Nb3WTe2S2Se4 (Pm)

Nb3WTe2S2Se4 was modelled from WSSe (Pnnm; itself made from WSe2 by substitution) by replacing 75% of the W by Mo in an ordered pattern, then making a 2 + 2 superlattice of S and Te (001) planes (on the ordered crystal's own axes), then replacing Mo by Nb.

VASP relaxed the cell in r2SCAN+rVV10, with PBE PAW potentials (S, Se, Nb_sv, Te, W_sv), a 450 eV cutoff, Gaussian smearing of 0.1 eV. A copy was also relaxed with rev-vdW-DF2 (VASP).

Computing times, on virtual CPUs of a shared Intel Xeon server
Method | k-points | One run
r2SCAN+rVV10 (VASP) | 10×6×3 | 4.7 min on 12 CPUs
rev-vdW-DF2 (VASP) | 10×6×3 | 2.9 min on 8 CPUs
One run is the wall time to compute the 12-atom cell from scratch, at fixed geometry with those k-points, plus any analysis of its bands, orbitals and charges, which differs between methods.

The formation energy's elemental references include the S8 molecule. The density of states is a broadened average over interpolated bands, and can be 20% or more from the value at the Fermi level itself.

Property | Method and value
Formation energy (eV/atom) | r2SCAN+rVV10 gives −0.831, rev-vdW-DF2 gives −0.753
Volume per atom (Å³) | r2SCAN+rVV10 gives 22.66, rev-vdW-DF2 gives 22.22
Density of states within 0.4 eV of E_F (states/eV per atom) | r2SCAN+rVV10 gives 0.59, rev-vdW-DF2 gives 0.66

It has no band gap in r2SCAN+rVV10.

The crystal is monoclinic (Pm). Its primitive cell in POSCAR format:
Nb3WTe2S2Se4
1.0
3.4344 0 0
0 5.9551 -0.0315
0 -0.0564 13.297
Te S Se Nb W
2 2 4 3 1
Direct
0.5 0.6378 0.603
0 0.1511 0.8916
0 0.8497 0.1341
0.5 0.3582 0.3576
0.5 0.6475 0.8784
0 0.8552 0.3779
0 0.1466 0.6347
0.5 0.353 0.1219
0 0.7978 0.7526
0.5 0.6962 0.248
0 0.1781 0.2479
0.5 0.3287 0.7524